Relaxed structures: HfNbN2

In HfNbN2, one Nb atom in 12 (site 1 of 2) was replaced by Ta or Bi. All runs used one cell of 48 atoms, in which the atoms and the lattice relaxed.

Ta substituting for Nb (site 1 of 2) in HfNbN2 (P-6m2), 1 in 12, relaxed in r2SCAN:
{"group": "P3m1", "cell": {"a": 6.105, "c": 16.527}, "sites": [["Hf", "1a", 0, 0, 0.5], ["Hf", "1b", "1/3", "2/3", 0.3343], ["Hf", "1b", "1/3", "2/3", 0.6663], ["Hf", "3d", 0.0002, 0.5001, 0.5], ["Hf", "3d", 0.3335, 0.1667, 0.3343], ["Hf", "3d", 0.3338, 0.1669, 0.6655], ["N", "1c", "2/3", "1/3", 0.0834], ["N", "1c", "2/3", "1/3", 0.2481], ["N", "1c", "2/3", "1/3", 0.4173], ["N", "1c", "2/3", "1/3", 0.5827], ["N", "1c", "2/3", "1/3", 0.7517], ["N", "1c", "2/3", "1/3", 0.9169], ["N", "3d", 0.1647, 0.3294, 0.9162], ["N", "3d", 0.165, 0.33, 0.7522], ["N", "3d", 0.1666, 0.3331, 0.4173], ["N", "3d", 0.1667, 0.3333, 0.2481], ["N", "3d", 0.1668, 0.3337, 0.5828], ["N", "3d", 0.1669, 0.3338, 0.0833], ["Nb", "1a", 0, 0, 0.167], ["Nb", "1b", "1/3", "2/3", 0.9996], ["Nb", "3d", 0.0001, 0.5, 0.1669], ["Nb", "3d", 0.3334, 0.1667, 0.0002], ["Nb", "3d", 0.5008, 0.0017, 0.8331], ["Ta", "1a", 0, 0, 0.8329]]}

Ta substituting for Nb (site 1 of 2) in HfNbN2 (P-6m2), 1 in 12, relaxed in PBEsol:
{"group": "P3m1", "cell": {"a": 6.077, "c": 16.37}, "sites": [["Hf", "1a", 0, 0, 0.5], ["Hf", "1b", "1/3", "2/3", 0.3335], ["Hf", "1b", "1/3", "2/3", 0.667], ["Hf", "3d", 0.0001, 0.5001, 0.5], ["Hf", "3d", 0.3334, 0.1667, 0.3335], ["Hf", "3d", 0.3337, 0.1668, 0.6662], ["N", "1c", "2/3", "1/3", 0.0831], ["N", "1c", "2/3", "1/3", 0.2471], ["N", "1c", "2/3", "1/3", 0.4167], ["N", "1c", "2/3", "1/3", 0.5832], ["N", "1c", "2/3", "1/3", 0.7528], ["N", "1c", "2/3", "1/3", 0.9173], ["N", "3d", 0.1651, 0.3302, 0.9167], ["N", "3d", 0.1653, 0.3307, 0.7532], ["N", "3d", 0.1666, 0.3332, 0.4167], ["N", "3d", 0.1667, 0.3333, 0.2471], ["N", "3d", 0.1668, 0.3337, 0.5833], ["N", "3d", 0.1669, 0.3339, 0.083], ["Nb", "1a", 0, 0, 0.1663], ["Nb", "1b", "1/3", "2/3", 0.9996], ["Nb", "3d", 0.0001, 0.5001, 0.1663], ["Nb", "3d", 0.3335, 0.1667, 0.0003], ["Nb", "3d", 0.5007, 0.0014, 0.8338], ["Ta", "1a", 0, 0, 0.8336]]}

Ta substituting for Nb (site 1 of 2) in HfNbN2 (P-6m2), 1 in 12, relaxed in HSE06:
{"group": "P3m1", "cell": {"a": 6.086, "c": 16.443}, "sites": [["Hf", "1a", 0, 0, 0.5], ["Hf", "1b", "1/3", "2/3", 0.3339], ["Hf", "1b", "1/3", "2/3", 0.6667], ["Hf", "3d", 0.0002, 0.5001, 0.4999], ["Hf", "3d", 0.3335, 0.1668, 0.3339], ["Hf", "3d", 0.3339, 0.1669, 0.6658], ["N", "1c", "2/3", "1/3", 0.0832], ["N", "1c", "2/3", "1/3", 0.2473], ["N", "1c", "2/3", "1/3", 0.4171], ["N", "1c", "2/3", "1/3", 0.5828], ["N", "1c", "2/3", "1/3", 0.7525], ["N", "1c", "2/3", "1/3", 0.9172], ["N", "3d", 0.165, 0.33, 0.9166], ["N", "3d", 0.1652, 0.3304, 0.7529], ["N", "3d", 0.1665, 0.3331, 0.4171], ["N", "3d", 0.1666, 0.3333, 0.2473], ["N", "3d", 0.1668, 0.3336, 0.5829], ["N", "3d", 0.1669, 0.3337, 0.0831], ["Nb", "1a", 0, 0, 0.1665], ["Nb", "1b", "1/3", "2/3", 0.9996], ["Nb", "3d", 0.0001, 0.5, 0.1665], ["Nb", "3d", 0.3334, 0.1667, 0.0003], ["Nb", "3d", 0.5009, 0.0018, 0.8336], ["Ta", "1a", 0, 0, 0.8334]]}

Bi substituting for Nb (site 1 of 2) in HfNbN2 (P-6m2), 1 in 12, relaxed in r2SCAN:
{"group": "P3m1", "cell": {"a": 6.157, "c": 16.586}, "sites": [["Bi", "1a", 0, 0, 0.8343], ["Hf", "1a", 0, 0, 0.4981], ["Hf", "1b", "1/3", "2/3", 0.3343], ["Hf", "1b", "1/3", "2/3", 0.6612], ["Hf", "3d", 0.3323, 0.1662, 0.6644], ["Hf", "3d", 0.3328, 0.1664, 0.3345], ["Hf", "3d", 0.5001, 0.0002, 0.4987], ["N", "1c", "2/3", "1/3", 0.0846], ["N", "1c", "2/3", "1/3", 0.2489], ["N", "1c", "2/3", "1/3", 0.4163], ["N", "1c", "2/3", "1/3", 0.5815], ["N", "1c", "2/3", "1/3", 0.7503], ["N", "1c", "2/3", "1/3", 0.917], ["N", "3d", 0.1648, 0.3295, 0.5804], ["N", "3d", 0.1649, 0.3298, 0.0859], ["N", "3d", 0.1669, 0.3338, 0.249], ["N", "3d", 0.1673, 0.3347, 0.4163], ["N", "3d", 0.1781, 0.3562, 0.7449], ["N", "3d", 0.1809, 0.3618, 0.9236], ["Nb", "1a", 0, 0, 0.1684], ["Nb", "1b", "1/3", "2/3", 0.0052], ["Nb", "3d", 0.0023, 0.5012, 0.8324], ["Nb", "3d", 0.3363, 0.1682, 0.0016], ["Nb", "3d", 0.5001, 0.0002, 0.1683]]}

Bi substituting for Nb (site 1 of 2) in HfNbN2 (P-6m2), 1 in 12, relaxed in PBEsol:
{"group": "P3m1", "cell": {"a": 6.128, "c": 16.431}, "sites": [["Bi", "1a", 0, 0, 0.8348], ["Hf", "1a", 0, 0, 0.4983], ["Hf", "1b", "1/3", "2/3", 0.3335], ["Hf", "1b", "1/3", "2/3", 0.6614], ["Hf", "3d", 0.3329, 0.1664, 0.6651], ["Hf", "3d", 0.3329, 0.1664, 0.3337], ["Hf", "3d", 0.5001, 0.0003, 0.4988], ["N", "1c", "2/3", "1/3", 0.084], ["N", "1c", "2/3", "1/3", 0.2478], ["N", "1c", "2/3", "1/3", 0.4159], ["N", "1c", "2/3", "1/3", 0.582], ["N", "1c", "2/3", "1/3", 0.7515], ["N", "1c", "2/3", "1/3", 0.9175], ["N", "3d", 0.1644, 0.3289, 0.0855], ["N", "3d", 0.1647, 0.3294, 0.5808], ["N", "3d", 0.167, 0.3339, 0.248], ["N", "3d", 0.1672, 0.3344, 0.4159], ["N", "3d", 0.1783, 0.3565, 0.7461], ["N", "3d", 0.1813, 0.3625, 0.9241], ["Nb", "1a", 0, 0, 0.168], ["Nb", "1b", "1/3", "2/3", 0.006], ["Nb", "3d", 0.0024, 0.5012, 0.8329], ["Nb", "3d", 0.3361, 0.168, 0.0014], ["Nb", "3d", 0.5002, 0.0004, 0.1676]]}

Bi substituting for Nb (site 1 of 2) in HfNbN2 (P-6m2), 1 in 12, relaxed in HSE06:
{"group": "P3m1", "cell": {"a": 6.14, "c": 16.487}, "sites": [["Bi", "1a", 0, 0, 0.8349], ["Hf", "1a", 0, 0, 0.4978], ["Hf", "1b", "1/3", "2/3", 0.3339], ["Hf", "1b", "1/3", "2/3", 0.6616], ["Hf", "3d", 0.332, 0.166, 0.6653], ["Hf", "3d", 0.3326, 0.1663, 0.3342], ["Hf", "3d", 0.5002, 0.0003, 0.4987], ["N", "1c", "2/3", "1/3", 0.0841], ["N", "1c", "2/3", "1/3", 0.2481], ["N", "1c", "2/3", "1/3", 0.416], ["N", "1c", "2/3", "1/3", 0.5818], ["N", "1c", "2/3", "1/3", 0.751], ["N", "1c", "2/3", "1/3", 0.917], ["N", "3d", 0.1646, 0.3293, 0.5807], ["N", "3d", 0.1649, 0.3297, 0.0856], ["N", "3d", 0.1669, 0.3339, 0.2483], ["N", "3d", 0.1675, 0.3349, 0.4161], ["N", "3d", 0.1786, 0.3571, 0.7459], ["N", "3d", 0.1815, 0.363, 0.9236], ["Nb", "1a", 0, 0, 0.1678], ["Nb", "1b", "1/3", "2/3", 0.0051], ["Nb", "3d", 0.0027, 0.5013, 0.8327], ["Nb", "3d", 0.3367, 0.1684, 0.0013], ["Nb", "3d", 0.5001, 0.0001, 0.1678]]}
